Computed properties of In3GaAs3Bi (P4/mmm)

This crystal was built from In3GaAs3Sb (P4/mmm; itself made from InAs by substitution) by replacing Sb by Bi.

How was it computed?
The geometry is from r2SCAN (VASP, 450 eV cutoff) under symmetry constraints. Values from PBEsol (VASP) and the machine-learned potential PET-OMAD-S follow a separate relaxation.

Computing times, on virtual CPUs of a shared Intel Xeon server
Method | k-points | One run
r2SCAN (VASP) | 9×9×3 | 4.8 min on 1 CPU
PBEsol (VASP) | 9×9×3 | 2.3 min on 1 CPU
r2SCAN+rVV10 (VASP) | 9×9×3 | 3.7 min on 2 CPUs
HSE06 (VASP) | 10×10×4 | 50 min on 16 CPUs
PET-OMAD-S | n/a | under 1 s on 1 CPU
One run is the wall time to compute the 8-atom cell from scratch, at fixed geometry with those k-points, plus any analysis of its bands, orbitals and charges, which differs between methods. HSE06 (VASP) takes its exact exchange from every second k-point along each axis.

A machine-learned potential finds that this structure, once disturbed, distorts and gains at least 227 meV per atom. Optical values are for the mean permittivity over polarisations, from direct transitions, broadened by 0.1 eV or more, and lack excitons, local fields and phonons. They have a k-mesh of their own (18×18×6), which can leave them a few per cent off. Free electrons have Gaussian fillings of 0.2 eV here, and an assumed damping of 0.1 eV. In tests on known metals, the reflectance of orange or red light was typically 5 points off, but up to 30 in coloured ones such as copper and gold. In tests on known crystals, the index and extinction at 193 nm were typically 0.1 off, and at times 0.6.

Where are the atoms?
The crystal is tetragonal (P4/mmm). Its primitive cell in extended XYZ format, in Å:
8
Lattice="4.1152 0 0 0 4.1152 0 0 0 11.5163" pbc="T T T"
Ga 0 0 0
As 0 0 8.896
As 2.058 2.058 0
As 0 0 2.62
In 2.058 2.058 2.682
In 0 0 5.758
In 2.058 2.058 8.835
Bi 2.058 2.058 5.758

What does the calculation predict?
Formation energy (eV/atom): r2SCAN gives 0.011, PBEsol gives 0.061, PET-OMAD-S gives 0.057
Volume per atom (Å³): r2SCAN gives 24.38, PBEsol gives 23.86, PET-OMAD-S gives 23.83
Reflectance at 589 nm (%): r2SCAN gives 65.8, PBEsol gives 73.4
Refractive index at 589 nm: r2SCAN gives 4.13, PBEsol gives 3.34
Extinction coefficient at 193 nm: r2SCAN gives 1.80, PBEsol gives 2.16
Bulk modulus (GPa): PET-OMAD-S gives 60

It has no band gap in r2SCAN. It has none in HSE06 either. BEEF-vdW in the program VASP disagrees on the volume per atom, giving 26.17 Å³. The tight-binding model GFN1-xTB has no result, as it failed a test of convergence.

What is known of its stability?
At 0 K, PET-OMAD-S finds it unstable, with imaginary vibration at the zone centre (down to 69i cm⁻¹).